Computed properties of La3Zn2Ga (Cmmm)

The starting structure is a calculated one from the Alexandria database (agm005675882).

Method
We optimised the atoms and lattice with plane-wave PBEsol, keeping the symmetry. For comparison we relaxed it with the hybrid HSE06.

Computing times, on virtual CPUs of a shared AMD EPYC server
Method | k-points | One run
PBEsol | 8×8×10 | 71 s on 1 CPU
r2SCAN | 8×8×10 | 87 s on 1 CPU
HSE06 | 7×7×8 | 40 s on 8 CPUs
One run is the wall time to compute the 6-atom cell from scratch, at fixed geometry with those k-points, plus any analysis of its bands, orbitals and charges, which differs between methods.

The plasma energy is the unscreened one, from the bands' slopes on the Fermi surface, which was sampled on a fine grid of its own, and not on the k-mesh. It is not the plasmon's energy, which is shifted by transitions between bands. Among metals that have been measured, Drude fits to optical data mostly come within 10% of such values for simple and noble metals. They are up to about 40% lower for transition metals and their compounds, and lower still for strongly correlated ones. The mean over directions is a root mean square. The product ρλ of resistivity and mean free path follows from the Fermi surface alone, which was sampled on a fine grid of its own, and not on the k-mesh. It assumes one mean free path λ for all electrons, and gives neither ρ nor λ by itself. The smaller it is, the less resistivity a thin film's or wire's surfaces add. As a guide to real films it is rough: among metals that have been measured, fits to resistivity against thickness match it for some, and are larger for most, at times tenfold. The mean over directions is a harmonic one. HSE06 tends to make a metal's bands too wide and its moments too large, so a GGA is often nearer to measurement.

Properties
Property | Method and value
Formation energy (eV/atom) | PBEsol gives −0.371, HSE06 gives −0.439
Volume per atom (Å³) | PBEsol gives 25.25, HSE06 gives 27.06
Drude plasma energy (mean over directions), in eV | PBEsol gives 4.10
Resistivity times mean free path, ρλ (mean over directions), in 10⁻¹⁶ Ω m² | PBEsol gives 12.4

It has no band gap in PBEsol, and the states at the Fermi level are mainly La d. It has none in HSE06 either. r2SCAN in a DFT program disagrees on the resistivity times mean free path, ρλ (mean over directions), giving 15.8 × 10⁻¹⁶ Ω m².

Stability
At 0 K, PBEsol finds an imaginary vibration in a supercell of 96 atoms, which may only come from too few k-points, though HSE06 finds no imaginary vibration at the zone centre.

Structure
data_La3Zn2Ga
_symmetry_space_group_name_H-M 'Cmmm'
_symmetry_Int_Tables_number 65
_cell_length_a 5.226
_cell_length_b 15.7
_cell_length_c 3.693
_cell_angle_alpha 90
_cell_angle_beta 90
_cell_angle_gamma 90
loop_
_atom_site_label
_atom_site_fract_x
_atom_site_fract_y
_atom_site_fract_z
Zn1 0 0.1689 0.5
Ga1 0 0.5 0.5
La1 0 0 0
La2 0 0.3345 0